Relaxed structures: CaCuP

In CaCuP, one Cu atom in 8 was replaced by Zn or Cd. All runs used one cell of 24 atoms, in which the atoms and the lattice relaxed.

Zn substituting for Cu in CaCuP (P63/mmc), 1 in 8, relaxed in r2SCAN (VASP):
{"group": "P-6m2", "cell": {"a": 8.001, "c": 8.042}, "sites": [["Ca", "2h", "1/3", "2/3", 0.2547], ["Ca", "6n", 0.3368, 0.1684, 0.2547], ["Cu", "1f", "2/3", "1/3", 0.5], ["Cu", "3j", 0.5008, 0.0017, 0], ["Cu", "3k", 0.1665, 0.3329, 0.5], ["P", "1b", 0, 0, 0.5], ["P", "1e", "2/3", "1/3", 0], ["P", "3j", 0.1689, 0.3379, 0], ["P", "3k", 0.0002, 0.5001, 0.5], ["Zn", "1a", 0, 0, 0]]}

Cd substituting for Cu in CaCuP (P63/mmc), 1 in 8, relaxed in r2SCAN (VASP):
{"group": "P-6m2", "cell": {"a": 8.081, "c": 8.043}, "sites": [["Ca", "2h", "1/3", "2/3", 0.2564], ["Ca", "6n", 0.3408, 0.1704, 0.2562], ["Cd", "1a", 0, 0, 0], ["Cu", "1f", "2/3", "1/3", 0.5], ["Cu", "3j", 0.5019, 0.0038, 0], ["Cu", "3k", 0.1661, 0.3322, 0.5], ["P", "1b", 0, 0, 0.5], ["P", "1e", "2/3", "1/3", 0], ["P", "3j", 0.1767, 0.3534, 0], ["P", "3k", 0.0003, 0.5002, 0.5]]}

Cd substituting for Cu in CaCuP (P63/mmc), 1 in 8, relaxed in PBE (VASP):
{"group": "P-6m2", "cell": {"a": 8.141, "c": 8.064}, "sites": [["Ca", "2h", "1/3", "2/3", 0.2439], ["Ca", "6n", 0.3413, 0.1707, 0.2434], ["Cd", "1b", 0, 0, 0.5], ["Cu", "1e", "2/3", "1/3", 0], ["Cu", "3j", 0.1661, 0.3321, 0], ["Cu", "3k", 0.5022, 0.0043, 0.5], ["P", "1a", 0, 0, 0], ["P", "1f", "2/3", "1/3", 0.5], ["P", "3j", 0.0005, 0.5003, 0], ["P", "3k", 0.1769, 0.3537, 0.5]]}
